Relaxed structures: HfZr2Se6

The Zr and Hf atoms of HfZr2Se6 were arranged in different patterns on the sites that they share. All patterns used one cell of 18 atoms with 6 of these sites, and the atoms and the lattice relaxed.

HfZr2Se6 (P-31m), P-31m order with 67% unlike pairs, relaxed in HSE06+D3 (VASP):
{"group": "P-31m", "cell": {"a": 6.514, "c": 6.32}, "sites": [["Hf", "1a", 0, 0, 0], ["Se", "6k", 0, 0.3306, 0.7528], ["Zr", "2c", "1/3", "2/3", 0]]}

HfZr2Se6 (P-31m), P-31m order with 67% unlike pairs, relaxed in rev-vdW-DF2 (Quantum ESPRESSO):
{"group": "P-31m", "cell": {"a": 6.514, "c": 6.181}, "sites": [["Hf", "1a", 0, 0, 0], ["Se", "6k", 0, 0.3312, 0.2569], ["Zr", "2c", "1/3", "2/3", 0]]}

HfZr2Se6 (P-31m), P-31m order with 67% unlike pairs, relaxed in r2SCAN+D3(BJ) (VASP):
{"group": "P-31m", "cell": {"a": 6.532, "c": 6.18}, "sites": [["Hf", "1a", 0, 0, 0], ["Se", "6k", 0, 0.3302, 0.2529], ["Zr", "2c", "1/3", "2/3", 0]]}

HfZr2Se6 (P-31c), relaxed in rev-vdW-DF2 (Quantum ESPRESSO):
{"group": "P-31c", "cell": {"a": 6.514, "c": 12.362}, "sites": [["Hf", "2c", "1/3", "2/3", 0.25], ["Se", "12i", 0.0021, 0.3355, 0.3784], ["Zr", "2a", 0, 0, 0.25], ["Zr", "2d", "1/3", "2/3", 0.75]]}

HfZr2Se6 (P-31m), P-31m order with 33% unlike pairs, relaxed in HSE06+D3 (VASP):
{"group": "P-31m", "cell": {"a": 6.514, "c": 12.641}, "sites": [["Hf", "2d", "1/3", "2/3", 0.5], ["Se", "6k", 0, 0.3333, 0.1243], ["Se", "6k", 0, 0.3361, 0.6229], ["Zr", "1a", 0, 0, 0], ["Zr", "1b", 0, 0, 0.5], ["Zr", "2c", "1/3", "2/3", 0]]}

HfZr2Se6 (P-31m), P-31m order with 33% unlike pairs, relaxed in rev-vdW-DF2 (Quantum ESPRESSO):
{"group": "P-31m", "cell": {"a": 6.514, "c": 12.362}, "sites": [["Hf", "2d", "1/3", "2/3", 0.5], ["Se", "6k", 0, 0.3333, 0.129], ["Se", "6k", 0, 0.3355, 0.6279], ["Zr", "1a", 0, 0, 0], ["Zr", "1b", 0, 0, 0.5], ["Zr", "2c", "1/3", "2/3", 0]]}

HfZr2Se6 (P-31m), P-31m order with 33% unlike pairs, relaxed in r2SCAN+D3(BJ) (VASP):
{"group": "P-31m", "cell": {"a": 6.532, "c": 12.359}, "sites": [["Hf", "2d", "1/3", "2/3", 0.5], ["Se", "6k", 0, 0.3333, 0.1273], ["Se", "6k", 0, 0.3366, 0.6256], ["Zr", "1a", 0, 0, 0], ["Zr", "1b", 0, 0, 0.5], ["Zr", "2c", "1/3", "2/3", 0]]}
